Relaxed structures from a DFT study of Sn on Mg's site in MgF2 (P42/mnm)

They can include metastable forms and reference structures, such as a clean host or a free molecule. Learned potentials proposed many of the starting structures, and made any amorphous part.

A periodic cell (F52Mg25Sn, charge +2), relaxed in r2SCAN:
78
Lattice="9.2388 0 -3.0447 0 4.6194 -9.1341 4.6194 9.2388 0" pbc="T T T"
F 8.337 5.516 -10.658
F 10.181 8.29 -10.662
F 10.152 12.934 -10.663
Mg 6.839 7.011 -10.644
F 8.365 10.082 -10.632
Mg 11.463 11.474 -10.592
F 10.63 6.002 -9.177
F 7.858 7.788 -9.15
F 12.459 12.478 -9.172
Mg 4.639 4.621 -9.137
F 1.399 6.009 -9.138
F 6.034 6.018 -9.15
F 3.22 7.839 -9.141
Mg 9.273 9.162 -9.114
Mg 4.607 9.271 -9.147
F 10.622 10.606 -9.083
F 5.99 10.715 -9.14
F 7.8 12.487 -9.146
Mg 9.242 4.614 -8.975
F 5.535 8.353 -7.656
F 12.963 10.186 -7.664
F 0.908 3.719 -7.618
F 5.52 3.704 -7.612
F 3.695 5.535 -7.641
F 8.303 5.512 -7.556
Mg 6.922 6.936 -7.599
Mg 2.408 6.997 -7.558
F 10.165 8.294 -7.587
F 8.36 10.093 -7.618
F 3.696 10.177 -7.635
Mg 7.032 11.475 -7.613
Mg 11.539 11.556 -7.599
F 3.199 3.242 -6.113
F 7.838 3.186 -6.058
Mg 4.606 4.644 -6.104
F 6.007 6.03 -6.094
F 10.619 5.984 -6.129
F 7.858 7.826 -6.084
Mg 9.257 9.214 -6.074
Mg 4.646 9.265 -6.14
F 10.662 10.618 -6.065
F 6.023 10.674 -6.12
Mg 9.216 4.593 -6.038
F 3.243 7.874 -6.049
Mg 2.325 2.3 -4.579
Mg 6.83 2.384 -4.566
F 5.502 3.766 -4.559
F 3.697 5.564 -4.592
Mg 2.312 6.929 -4.567
Mg 6.941 6.921 -4.579
Mg 11.456 6.861 -4.62
F 5.561 8.345 -4.623
F 12.952 10.14 -4.563
F 8.343 10.153 -4.566
F 0.901 3.67 -4.511
F 10.168 3.681 -4.544
F 8.327 5.504 -4.521
F 10.168 8.322 -4.537
Mg 4.624 9.24 -3.2
F 3.241 3.252 -3.095
Mg 4.59 4.697 -3.064
F 1.407 1.377 -3.006
F 6.063 1.37 -3.032
F 7.875 3.14 -3.039
Mg 9.257 4.584 -3.031
F 10.643 6.018 -3.038
F 6.004 6.071 -3.028
F 7.828 7.841 -3.028
F 12.463 7.85 -3.037
F 3.234 7.853 -3.002
Mg 9.224 9.236 -3.041
Mg 2.401 2.384 -1.587
F 3.711 0.923 -1.516
F 5.499 3.774 -1.548
F 3.681 5.567 -1.515
Mg 7.025 6.846 -1.535
F 5.526 8.341 -1.519
Sn 4.618 9.239 -0.006

A periodic cell (F52Mg25Sn), relaxed in r2SCAN:
78
Lattice="9.2388 0 -3.0447 0 4.6194 -9.1341 4.6194 9.2388 0" pbc="T T T"
Mg 6.894 6.942 -10.638
F 10.172 8.335 -10.639
F 8.34 10.09 -10.637
Mg 11.45 11.484 -10.624
F 10.09 12.918 -10.618
F 8.276 5.576 -10.442
Mg 4.644 9.3 -9.156
Mg 4.591 4.642 -9.133
F 5.966 6.05 -9.12
F 10.645 6.053 -9.131
F 1.529 6.248 -9.142
F 7.817 7.848 -9.121
F 3.293 7.907 -9.144
Mg 9.249 9.184 -9.121
F 10.609 10.606 -9.102
F 6.014 10.717 -9.144
F 7.791 12.486 -9.138
F 12.413 12.464 -9.139
Sn 4.755 13.704 -9.146
Mg 9.223 4.635 -9.003
F 12.952 10.185 -7.692
F 5.508 3.716 -7.636
F 3.702 5.54 -7.595
F 8.301 5.54 -7.551
Mg 6.91 6.94 -7.611
Mg 2.383 7.007 -7.585
F 10.151 8.31 -7.599
F 5.543 8.366 -7.647
F 8.342 10.114 -7.633
F 3.711 10.181 -7.625
Mg 7.006 11.505 -7.57
Mg 11.527 11.559 -7.618
F 1.05 3.597 -7.174
F 3.327 3.158 -6.055
F 7.798 3.242 -6.108
Mg 4.636 4.617 -6.092
Mg 9.217 4.601 -6.064
F 6.012 6.021 -6.103
F 10.62 5.989 -6.13
F 7.839 7.837 -6.103
F 3.244 7.876 -6.071
Mg 9.23 9.234 -6.09
Mg 4.645 9.262 -6.135
F 6.105 10.562 -6.065
F 10.597 10.653 -6.117
F 12.901 10.196 -4.803
F 5.537 8.311 -4.655
Mg 2.334 2.307 -4.568
Mg 6.895 2.312 -4.593
F 5.543 3.717 -4.567
F 10.168 3.718 -4.584
F 3.722 5.541 -4.584
F 8.32 5.492 -4.565
Mg 2.319 6.929 -4.572
Mg 6.944 6.92 -4.587
Mg 11.462 6.863 -4.608
F 10.131 8.31 -4.606
F 0.911 3.692 -4.495
F 8.349 10.137 -4.546
Mg 4.618 9.253 -3.192
F 1.422 1.425 -3.054
F 3.263 3.251 -3.078
Mg 4.641 4.648 -3.067
F 6.097 5.941 -3.089
F 3.199 7.834 -3.056
F 7.948 7.759 -3.095
Mg 9.262 9.213 -3.051
F 6.049 1.369 -3.043
F 7.853 3.153 -3.047
Mg 9.222 4.558 -3.047
F 10.58 5.941 -3.049
F 12.176 7.747 -3.044
F 5.682 8.215 -1.973
Mg 2.386 2.387 -1.566
F 3.716 5.559 -1.551
Mg 7.013 6.877 -1.581
F 3.721 0.925 -1.549
F 5.543 3.746 -1.536

A periodic cell (F52Mg25Sn, charge -2), relaxed in r2SCAN:
78
Lattice="9.2388 0 -3.0447 0 4.6194 -9.1341 4.6194 9.2388 0" pbc="T T T"
F 8.374 10.107 -10.659
F 10.137 12.92 -10.665
Mg 6.905 6.954 -10.623
F 10.177 8.344 -10.585
Mg 11.517 11.462 -10.545
F 8.256 5.659 -10.312
F 1.472 6.416 -9.194
F 3.303 7.891 -9.168
F 6.061 10.595 -9.181
F 7.902 12.393 -9.195
Mg 9.272 4.526 -9.104
Mg 4.618 4.598 -9.138
F 5.973 6.036 -9.101
F 7.776 7.931 -9.107
Mg 9.233 9.242 -9.101
Mg 4.628 9.281 -9.142
F 10.629 10.6 -9.054
Sn 4.698 13.828 -9.146
F 7.605 3.348 -9.05
F 12.98 10.167 -7.795
F 5.532 8.291 -7.657
F 5.399 3.642 -7.624
F 3.736 5.55 -7.616
F 8.422 5.636 -7.621
Mg 6.948 6.919 -7.617
Mg 2.365 6.96 -7.6
F 10.118 8.31 -7.595
F 3.68 10.04 -7.579
F 8.35 10.199 -7.634
Mg 6.85 11.602 -7.634
Mg 11.577 11.581 -7.527
F 5.26 12.071 -6.704
F 7.484 3.689 -6.171
F 3.197 3.243 -6.093
Mg 4.641 4.598 -6.093
Mg 9.177 4.668 -6.071
F 1.468 5.976 -6.068
F 6.02 6.027 -6.099
F 10.641 6.033 -6.088
F 3.249 7.823 -6.076
F 7.849 7.831 -6.08
Mg 4.71 9.203 -6.111
Mg 9.204 9.276 -6.084
F 10.622 10.644 -6.084
F 6.392 10.2 -5.993
F 8.508 1.746 -5.507
Mg 2.303 2.276 -4.625
Mg 6.977 2.313 -4.567
F 10.193 3.8 -4.618
F 3.751 5.556 -4.57
Mg 2.315 6.933 -4.562
Mg 6.931 6.933 -4.561
Mg 11.523 6.914 -4.56
F 5.466 8.23 -4.565
F 10.147 8.32 -4.576
F 5.488 3.66 -4.548
F 8.363 5.57 -4.52
F 8.464 10.219 -4.526
F 0.895 3.688 -4.396
F 1.618 1.295 -3.095
F 3.245 3.262 -3.106
Mg 4.641 4.622 -3.066
F 6.127 5.89 -3.085
F 7.937 7.801 -3.09
F 3.17 7.879 -3.061
Mg 4.597 9.32 -3.062
F 6.022 1.432 -3.009
F 7.831 3.244 -3.016
Mg 9.272 4.559 -3.041
F 10.595 5.955 -3.012
Mg 9.277 9.244 -3.038
F 12.38 7.498 -2.948
F 5.67 8.136 -1.941
Mg 2.37 2.391 -1.61
F 3.721 5.529 -1.573
Mg 7.013 6.869 -1.568
F 3.747 0.931 -1.512
F 5.519 3.719 -1.53

A periodic cell (F52Mg25Sn, charge -1, atomic moments summing to 0.5 μB), relaxed in r2SCAN:
78
Lattice="9.2388 0 -3.0447 0 4.6194 -9.1341 4.6194 9.2388 0" pbc="T T T"
F 8.333 10.129 -10.651
F 10.158 12.944 -10.66
Mg 6.926 6.936 -10.627
F 10.167 8.364 -10.581
Mg 11.501 11.477 -10.609
F 8.341 5.714 -10.207
F 1.444 6.403 -9.153
Mg 4.641 9.292 -9.158
Mg 4.615 4.621 -9.136
F 5.97 6.046 -9.106
F 3.311 7.9 -9.146
F 7.759 7.944 -9.091
Mg 9.211 9.246 -9.107
F 6.042 10.646 -9.145
F 10.604 10.627 -9.091
F 7.901 12.406 -9.147
F 12.347 12.501 -9.091
Sn 4.674 13.837 -9.13
Mg 9.233 4.607 -8.956
F 12.973 10.188 -7.747
F 5.49 3.71 -7.617
F 3.706 5.545 -7.614
Mg 6.927 6.941 -7.61
Mg 2.365 7 -7.589
F 5.533 8.326 -7.643
F 10.129 8.306 -7.613
F 3.699 10.104 -7.586
F 8.345 10.156 -7.593
Mg 6.945 11.545 -7.597
Mg 11.531 11.559 -7.59
F 8.348 5.586 -7.511
F 5.468 12.636 -7.069
F 3.272 3.209 -6.071
F 7.717 3.373 -6.126
Mg 4.628 4.628 -6.096
F 1.477 5.987 -6.064
F 6.028 6.016 -6.098
F 10.631 6.006 -6.112
F 7.846 7.842 -6.08
F 3.245 7.851 -6.066
Mg 4.665 9.23 -6.142
Mg 9.245 9.23 -6.082
F 6.17 10.473 -6.05
F 10.598 10.651 -6.11
Mg 9.213 4.629 -6.035
F 8.382 1.189 -5.087
F 5.524 8.271 -4.663
Mg 2.342 2.297 -4.589
Mg 6.932 2.313 -4.585
F 5.532 3.699 -4.587
F 10.183 3.758 -4.595
F 3.747 5.55 -4.566
Mg 2.318 6.927 -4.568
Mg 6.948 6.917 -4.567
Mg 11.514 6.86 -4.591
F 10.171 8.313 -4.568
F 8.389 10.15 -4.556
F 8.343 5.529 -4.535
F 0.905 3.674 -4.43
Mg 4.633 9.252 -3.219
F 1.518 1.362 -3.083
F 3.275 3.23 -3.09
Mg 4.667 4.612 -3.072
F 6.12 5.91 -3.088
F 7.911 7.81 -3.074
F 3.163 7.864 -3.074
F 6.004 1.43 -3.035
F 7.839 3.206 -3.037
Mg 9.24 4.562 -3.022
F 10.57 5.958 -3.033
F 12.431 7.467 -3.029
Mg 9.267 9.235 -3.044
F 5.54 8.137 -1.982
Mg 2.38 2.385 -1.571
F 3.714 5.494 -1.596
Mg 6.961 6.917 -1.553
F 3.722 0.915 -1.522
F 5.545 3.72 -1.531

A periodic cell (F52Mg25Sn, charge +1, atomic moments summing to 0.9 μB), relaxed in r2SCAN:
78
Lattice="9.2388 0 -3.0447 0 4.6194 -9.1341 4.6194 9.2388 0" pbc="T T T"
Mg 6.863 6.98 -10.634
F 10.171 8.308 -10.647
F 8.342 10.096 -10.637
Mg 11.468 11.479 -10.61
F 10.133 12.929 -10.646
F 8.291 5.56 -10.508
F 12.441 12.462 -9.15
Sn 0.001 4.62 -9.133
Mg 4.62 4.63 -9.133
F 5.998 6.038 -9.128
F 10.645 6.021 -9.15
F 1.502 6.1 -9.137
F 7.827 7.832 -9.13
F 3.254 7.871 -9.138
Mg 9.253 9.184 -9.116
Mg 4.625 9.282 -9.146
F 10.614 10.609 -9.095
F 5.996 10.713 -9.138
F 7.798 12.492 -9.141
Mg 9.238 4.617 -9.001
F 12.958 10.179 -7.665
F 5.515 3.709 -7.619
F 3.709 5.541 -7.613
F 8.31 5.526 -7.557
Mg 6.919 6.937 -7.6
Mg 2.395 6.995 -7.572
F 10.155 8.305 -7.594
F 5.54 8.358 -7.642
F 8.343 10.115 -7.62
F 3.698 10.164 -7.621
Mg 7.002 11.506 -7.598
Mg 11.534 11.555 -7.608
F 0.947 3.676 -7.464
F 3.242 3.215 -6.088
F 7.812 3.224 -6.084
Mg 4.62 4.632 -6.095
F 6.014 6.025 -6.091
F 10.619 5.987 -6.123
F 7.85 7.832 -6.087
F 3.243 7.87 -6.055
Mg 9.243 9.226 -6.083
Mg 4.644 9.26 -6.128
F 6.05 10.634 -6.094
F 10.62 10.644 -6.09
Mg 9.219 4.597 -6.05
F 12.915 10.182 -4.717
Mg 2.329 2.302 -4.57
Mg 6.861 2.352 -4.581
F 5.52 3.743 -4.558
F 10.164 3.692 -4.557
F 3.708 5.553 -4.584
Mg 2.312 6.929 -4.567
Mg 6.945 6.92 -4.578
Mg 11.468 6.862 -4.606
F 5.554 8.332 -4.621
F 10.155 8.317 -4.565
F 8.348 10.149 -4.558
F 0.905 3.678 -4.513
F 8.323 5.498 -4.536
Mg 4.626 9.24 -3.179
F 3.248 3.249 -3.083
Mg 4.609 4.674 -3.062
F 7.865 7.819 -3.05
F 1.423 1.395 -3.028
F 6.066 1.365 -3.038
F 7.868 3.143 -3.04
Mg 9.239 4.575 -3.032
F 6.035 6.026 -3.048
F 10.609 5.986 -3.04
F 3.22 7.835 -3.028
F 12.361 7.757 -3.041
Mg 9.243 9.227 -3.045
F 5.572 8.299 -1.669
Mg 2.395 2.378 -1.568
F 3.731 0.929 -1.533
F 5.52 3.761 -1.542
F 3.692 5.55 -1.53
Mg 7 6.878 -1.544

A periodic cell (F52Mg25Sn, charge -1, atomic moments summing to 0.5 μB), relaxed in r2SCAN:
78
Lattice="9.2388 0 -3.0447 0 4.6194 -9.1341 4.6194 9.2388 0" pbc="T T T"
F 8.333 10.074 -10.665
F 10.174 12.933 -10.666
Mg 6.941 6.904 -10.635
F 10.191 8.352 -10.581
Mg 11.513 11.467 -10.617
F 8.321 5.643 -10.254
F 1.432 6.413 -9.155
Mg 4.652 9.263 -9.162
F 6.051 10.617 -9.156
F 7.981 12.321 -9.158
Mg 4.627 4.593 -9.14
F 5.967 6.032 -9.109
F 3.33 7.866 -9.149
F 7.784 7.894 -9.096
Mg 9.219 9.22 -9.111
F 10.604 10.61 -9.1
F 12.339 12.475 -9.081
Sn 4.861 13.73 -9.123
Mg 9.209 4.585 -8.962
F 12.967 10.162 -7.745
F 5.507 3.704 -7.609
F 3.701 5.514 -7.621
Mg 6.925 6.918 -7.611
Mg 2.375 6.983 -7.591
F 5.543 8.31 -7.645
F 10.141 8.29 -7.613
F 3.706 10.084 -7.595
F 8.333 10.113 -7.597
Mg 6.953 11.523 -7.604
Mg 11.524 11.532 -7.59
F 8.336 5.557 -7.514
F 5.435 12.576 -7.048
F 3.27 3.182 -6.077
F 7.748 3.317 -6.122
Mg 4.627 4.604 -6.098
F 1.459 5.968 -6.079
F 6.02 6.001 -6.097
F 10.625 5.994 -6.111
F 3.256 7.82 -6.066
F 7.851 7.811 -6.08
Mg 4.668 9.21 -6.141
Mg 9.24 9.208 -6.083
F 10.566 10.65 -6.118
Mg 9.218 4.608 -6.039
F 6.176 10.446 -6.049
F 12.919 10.316 -5.051
F 5.531 8.259 -4.661
Mg 2.333 2.274 -4.589
Mg 6.927 2.288 -4.589
F 5.537 3.68 -4.589
F 10.205 3.75 -4.605
F 3.735 5.513 -4.57
Mg 11.524 6.849 -4.59
Mg 2.313 6.897 -4.573
Mg 6.949 6.895 -4.567
F 10.179 8.299 -4.58
F 8.338 5.494 -4.539
F 8.378 10.122 -4.545
F 0.914 3.667 -4.438
Mg 4.615 9.228 -3.211
F 1.482 1.363 -3.069
F 3.284 3.2 -3.095
Mg 4.669 4.59 -3.074
F 6.122 5.885 -3.092
F 3.179 7.816 -3.085
F 7.936 7.771 -3.08
F 6.03 1.388 -3.04
F 7.86 3.163 -3.048
Mg 9.256 4.53 -3.031
F 10.577 5.944 -3.037
F 12.43 7.488 -3.033
Mg 9.28 9.207 -3.048
F 5.573 8.107 -2.01
Mg 2.39 2.369 -1.574
F 3.718 5.469 -1.59
Mg 6.991 6.878 -1.561
F 3.716 0.882 -1.527
F 5.558 3.693 -1.54

A periodic cell (F52Mg25Sn, charge -1, atomic moments summing to 0.5 μB), relaxed in r2SCAN:
78
Lattice="9.2388 0 -3.0447 0 4.6194 -9.1341 4.6194 9.2388 0" pbc="T T T"
Mg 6.912 6.912 -10.612
F 10.158 8.301 -10.603
F 8.36 10.101 -10.64
Mg 11.479 11.48 -10.607
F 10.153 12.938 -10.609
F 8.205 5.603 -10.183
Mg 4.614 4.633 -9.111
F 1.66 6.149 -9.131
F 5.922 6.079 -9.068
F 10.651 6.062 -9.081
F 3.285 7.92 -9.125
F 7.776 7.898 -9.072
Mg 9.224 9.204 -9.097
Mg 4.667 9.261 -9.144
F 6.151 10.512 -9.13
F 10.614 10.599 -9.091
F 7.952 12.387 -9.121
F 12.425 12.432 -9.095
Sn 4.826 13.627 -9.1
Mg 9.21 4.642 -8.92
F 12.952 10.169 -7.715
F 5.556 3.735 -7.611
Mg 6.913 6.933 -7.579
Mg 2.377 6.972 -7.569
F 5.514 8.311 -7.609
F 10.143 8.306 -7.579
F 8.347 10.125 -7.589
F 3.737 10.17 -7.617
Mg 6.974 11.534 -7.587
Mg 11.532 11.544 -7.586
F 3.719 5.513 -7.549
F 8.311 5.553 -7.458
F 1.095 3.626 -6.98
F 7.777 3.272 -6.089
Mg 4.661 4.595 -6.065
F 6.028 6.01 -6.054
F 10.633 5.973 -6.091
F 7.837 7.836 -6.064
F 3.237 7.866 -6.059
Mg 4.65 9.247 -6.134
Mg 9.225 9.237 -6.068
F 6.122 10.53 -6.062
F 10.561 10.672 -6.108
F 3.379 3.122 -6.038
Mg 9.22 4.589 -6
F 12.857 10.216 -4.974
F 5.531 8.296 -4.671
Mg 2.333 2.308 -4.577
Mg 6.926 2.279 -4.564
F 3.73 5.52 -4.561
Mg 2.321 6.92 -4.55
Mg 11.491 6.856 -4.586
F 10.143 8.297 -4.593
F 5.563 3.699 -4.542
F 10.164 3.682 -4.536
F 8.336 5.497 -4.521
Mg 6.947 6.923 -4.536
F 8.352 10.123 -4.516
F 0.909 3.689 -4.405
Mg 4.618 9.255 -3.2
F 1.449 1.416 -3.064
F 3.264 3.237 -3.063
F 6.119 5.903 -3.058
F 7.974 7.748 -3.056
F 3.195 7.81 -3.06
F 6.039 1.37 -3.028
F 7.839 3.169 -3.018
Mg 9.227 4.541 -3.007
Mg 4.659 4.619 -3.049
F 10.591 5.913 -3.029
F 12.226 7.673 -3.036
Mg 9.287 9.199 -3.033
F 5.679 8.201 -2.055
Mg 2.392 2.353 -1.552
F 3.75 0.904 -1.54
F 5.524 3.686 -1.533
F 3.745 5.54 -1.542
Mg 6.99 6.891 -1.528

A periodic cell (F52Mg25Sn, charge -2), relaxed in r2SCAN:
78
Lattice="9.2388 0 -3.0447 0 4.6194 -9.1341 4.6194 9.2388 0" pbc="T T T"
Mg 6.822 6.974 -10.608
F 10.164 8.318 -10.624
F 8.329 10.108 -10.625
Mg 11.463 11.454 -10.564
F 10.118 12.929 -10.638
F 8.113 5.645 -10.253
F 1.558 6.22 -9.19
F 3.262 7.888 -9.159
F 7.839 12.436 -9.165
Mg 4.574 4.628 -9.139
Mg 9.263 4.589 -9.091
F 5.882 6.094 -9.079
F 10.584 6.13 -9.115
F 7.755 7.92 -9.11
Mg 9.247 9.191 -9.108
Mg 4.596 9.293 -9.137
F 6.031 10.627 -9.137
F 10.607 10.596 -9.059
F 12.46 12.407 -9.108
F 5.522 3.668 -7.755
F 12.893 10.042 -7.803
F 5.515 8.313 -7.655
F 8.305 10.097 -7.657
F 3.715 5.463 -7.551
F 8.363 5.624 -7.601
Mg 2.36 6.913 -7.604
Mg 6.921 6.933 -7.612
F 10.136 8.315 -7.57
F 3.681 10.097 -7.591
Mg 6.974 11.568 -7.598
Mg 11.648 11.557 -7.501
F 9.929 3.571 -7.352
F 1.591 3.628 -6.467
F 7.367 3.734 -6.134
Mg 4.792 4.488 -6.092
F 10.604 5.971 -6.128
F 6.004 6.052 -6.082
F 3.259 7.787 -6.106
F 7.815 7.851 -6.083
Mg 4.657 9.172 -6.126
Mg 9.198 9.285 -6.081
F 6.128 10.448 -6.117
F 10.623 10.626 -6.067
F 3.696 2.886 -6.044
Mg 9.091 4.636 -6.034
F 8.468 1.798 -5.64
Mg 2.283 2.383 -4.693
F 10.124 3.752 -4.565
F 3.719 5.483 -4.625
Mg 2.317 6.917 -4.579
Mg 11.434 6.854 -4.602
F 5.497 8.281 -4.579
F 10.098 8.29 -4.586
Mg 6.994 2.221 -4.517
F 8.329 5.576 -4.493
Mg 6.917 6.95 -4.549
F 8.324 10.098 -4.531
F 5.568 3.672 -4.43
F 3.191 3.284 -3.113
Mg 4.601 4.635 -3.065
F 6.055 5.952 -3.063
F 3.177 7.822 -3.055
Mg 4.59 9.335 -3.076
F 6.21 10.552 -3.139
F 5.946 1.42 -2.987
F 7.808 3.216 -2.975
Mg 9.209 4.554 -3.012
F 10.543 5.921 -3.008
F 12.209 7.529 -3.024
F 7.902 7.777 -3.043
Mg 9.225 9.223 -3.041
Sn 13.724 9.195 -3.033
F 5.626 8.207 -1.868
Mg 2.318 2.363 -1.625
F 3.671 5.525 -1.563
F 3.72 0.93 -1.528
F 5.481 3.757 -1.517
Mg 6.952 6.885 -1.537

A periodic cell (F52Mg25Sn, charge -2), relaxed in r2SCAN:
78
Lattice="9.2388 0 -3.0447 0 4.6194 -9.1341 4.6194 9.2388 0" pbc="T T T"
F 8.246 9.94 -10.776
Mg 6.893 6.943 -10.669
Mg 11.501 11.598 -10.682
F 10.148 8.306 -10.623
F 10.129 13.013 -10.645
F 8.331 5.711 -10.418
F 8.146 12.058 -9.419
Sn 0.592 5.003 -9.182
F 5.955 6.016 -9.203
F 3.226 7.949 -9.208
Mg 9.175 9.248 -9.167
Mg 4.609 9.339 -9.176
F 10.597 10.622 -9.175
F 6.021 10.687 -9.203
Mg 4.443 4.619 -9.119
Mg 9.17 4.605 -9.084
F 7.729 7.905 -9.109
F 12.276 12.544 -9.086
F 2.642 4.466 -8.135
Mg 2.397 6.947 -7.656
Mg 11.502 6.965 -7.652
F 5.488 8.373 -7.675
F 12.931 10.21 -7.705
Mg 6.989 11.709 -7.693
F 5.404 3.721 -7.625
F 8.3 5.587 -7.607
Mg 6.809 6.907 -7.648
F 10.076 8.335 -7.636
F 3.687 10.202 -7.641
F 8.3 10.176 -7.642
Mg 11.453 11.562 -7.644
F 4.137 6.033 -7.457
F 5.387 12.512 -7.043
F 7.722 3.298 -6.152
Mg 4.62 9.291 -6.157
F 10.54 10.666 -6.15
Mg 4.605 4.681 -6.104
Mg 9.169 4.654 -6.108
F 1.449 5.987 -6.108
F 10.597 6.041 -6.134
F 7.779 7.852 -6.143
F 3.134 7.965 -6.075
Mg 9.14 9.267 -6.124
F 6.182 10.443 -6.054
F 3.301 3.195 -6.018
F 6.146 5.926 -6.044
F 12.873 10.247 -4.895
F 10.142 3.749 -4.675
F 5.466 8.262 -4.687
F 10.089 8.333 -4.682
Mg 2.281 2.315 -4.618
Mg 6.875 2.305 -4.632
F 5.497 3.708 -4.582
F 8.327 5.502 -4.568
F 3.693 5.571 -4.586
Mg 6.948 6.936 -4.598
Mg 11.485 6.937 -4.601
F 0.875 3.734 -4.491
F 8.338 10.151 -4.534
Mg 4.596 9.236 -3.178
F 1.376 1.431 -3.14
F 6.007 1.411 -3.082
F 7.832 3.148 -3.112
F 3.206 3.23 -3.074
Mg 9.266 4.5 -3.085
Mg 4.587 4.622 -3.087
F 6.035 5.94 -3.145
F 10.575 5.929 -3.063
F 7.99 7.721 -3.149
F 3.178 7.847 -3.108
F 12.15 7.818 -3.097
Mg 9.282 9.206 -3.067
F 5.803 8.294 -2.024
Mg 6.981 6.814 -1.653
F 3.675 0.905 -1.589
F 5.512 3.745 -1.564
F 3.695 5.569 -1.596
Mg 2.274 2.337 -1.548
